Relaxed structures: Si6C5Ge

In Si6C5Ge, every Si atom was replaced by Sn or Pb. Each began in the structure of Si6C5Ge, and the atoms and the lattice relaxed within its symmetry.

Si6C5Ge (P3m1), unstable to distortion according to a learned potential, relaxed in rev-vdW-DF2 (VASP):
{"group": "P3m1", "cell": {"a": 3.064, "c": 18.167}, "sites": [["C", "1a", 0, 0, 0.874], ["C", "1b", "1/3", "2/3", 0.0138], ["C", "1b", "1/3", "2/3", 0.7349], ["C", "1c", "2/3", "1/3", 0.1529], ["C", "1c", "2/3", "1/3", 0.5955], ["Ge", "1a", 0, 0, 0.422], ["Si", "1a", 0, 0, 0.5602], ["Si", "1a", 0, 0, 0.9784], ["Si", "1b", "1/3", "2/3", 0.118], ["Si", "1b", "1/3", "2/3", 0.8389], ["Si", "1c", "2/3", "1/3", 0.2578], ["Si", "1c", "2/3", "1/3", 0.6997]]}

Si6C5Ge (P3m1), unstable to distortion according to a learned potential, relaxed in optB88-vdW (CP2K):
{"group": "P3m1", "cell": {"a": 3.072, "c": 18.661}, "sites": [["C", "1a", 0, 0, 0.8735], ["C", "1b", "1/3", "2/3", 0.0095], ["C", "1b", "1/3", "2/3", 0.738], ["C", "1c", "2/3", "1/3", 0.1451], ["C", "1c", "2/3", "1/3", 0.6025], ["Ge", "1a", 0, 0, 0.4331], ["Si", "1a", 0, 0, 0.5681], ["Si", "1a", 0, 0, 0.9751], ["Si", "1b", "1/3", "2/3", 0.111], ["Si", "1b", "1/3", "2/3", 0.8393], ["Si", "1c", "2/3", "1/3", 0.2472], ["Si", "1c", "2/3", "1/3", 0.7038]]}

Pb6C5Ge (P3m1), unstable to distortion according to a learned potential, relaxed in optB88-vdW (CP2K):
{"group": "P3m1", "cell": {"a": 3.86, "c": 19.925}, "sites": [["C", "1a", 0, 0, 0.8748], ["C", "1b", "1/3", "2/3", 0.0304], ["C", "1b", "1/3", "2/3", 0.7205], ["C", "1c", "2/3", "1/3", 0.1857], ["C", "1c", "2/3", "1/3", 0.5655], ["Ge", "1a", 0, 0, 0.3804], ["Pb", "1a", 0, 0, 0.5276], ["Pb", "1a", 0, 0, 0.9921], ["Pb", "1b", "1/3", "2/3", 0.1467], ["Pb", "1b", "1/3", "2/3", 0.8373], ["Pb", "1c", "2/3", "1/3", 0.3021], ["Pb", "1c", "2/3", "1/3", 0.6831]]}
